Crystal record: MnFe2Co4Pd2 (P3m1)

The starting structure is that of Co2Pd (P-3m1), with 1/3 of the Pd replaced by Mn and 1/3 of the Co replaced by Fe in one ordered arrangement.

Method
We optimised the atoms and lattice with plane-wave PBEsol in our DFT code, keeping the symmetry. We then ran r2SCAN (VASP) on the result. For comparison we relaxed it with the machine-learned potential PET-OMat-S.

Computing times, on virtual CPUs of a shared AMD EPYC server
Method | k-points | One run
PBEsol (our DFT code) | 14×14×2 | 75 s on 2 CPUs
r2SCAN (VASP) | 14×14×2 | not given
mBEEF (VASP) | 14×14×2 | not given
HSE06 (our DFT code) | 13×13×2 | 2.1 min on 12 CPUs
PET-OMat-S | n/a | under 1 s on 1 CPU
PBEsol+DMFT (w2dynamics) | 20×20×2 | not given
One run is the wall time to compute the 9-atom cell from scratch, at fixed geometry with those k-points, plus any analysis of its bands, orbitals and charges, which differs between methods. DMFT's k-points and times are for primitive cells, which can have fewer atoms, and one run covers its bands and all the iterations of its loop.

The formation energy's elemental references include antiferromagnetic fcc Mn. The density of states is a broadened average over interpolated bands, and can be 20% or more from the value at the Fermi level itself. Bulk MnFe2Co4Pd2 was computed with parallel spins. At its relaxed geometry under PBEsol, the lower of two antiparallel starts ends within 15 meV per magnetic atom, so the true order is left open.

Properties
Formation energy (eV/atom): PBEsol gives 0.124, PET-OMat-S gives 0.088
Bulk modulus (GPa): PET-OMat-S gives 52
Density of states within 0.4 eV of E_F (states/eV per atom): PBEsol gives 1.30, r2SCAN gives 0.78

The hybrid HSE06 in our DFT code disagrees on the density of states within 0.4 eV of E_F, giving 0.41 states/eV per atom.

Stability
At 0 K, PBEsol finds a vibration that is very soft or unstable. In PBEsol it is unstable against its elements.

Structure
{"space_group": "P3m1 (No. 156)", "abc_angstrom": [2.552, 2.552, 18.555], "angles": [90, 90, 120], "sites": [["Mn", "1a", 0, 0, 0.3335], ["Fe", "1b", 0.3333, 0.6667, 0.5442], ["Fe", "1b", 0.3333, 0.6667, 0.887], ["Co", "1b", 0.3333, 0.6667, 0.2273], ["Co", "1c", 0.6667, 0.3333, 0.1238], ["Co", "1c", 0.6667, 0.3333, 0.4361], ["Co", "1c", 0.6667, 0.3333, 0.7805], ["Pd", "1a", 0, 0, 0.0052], ["Pd", "1a", 0, 0, 0.6624]]}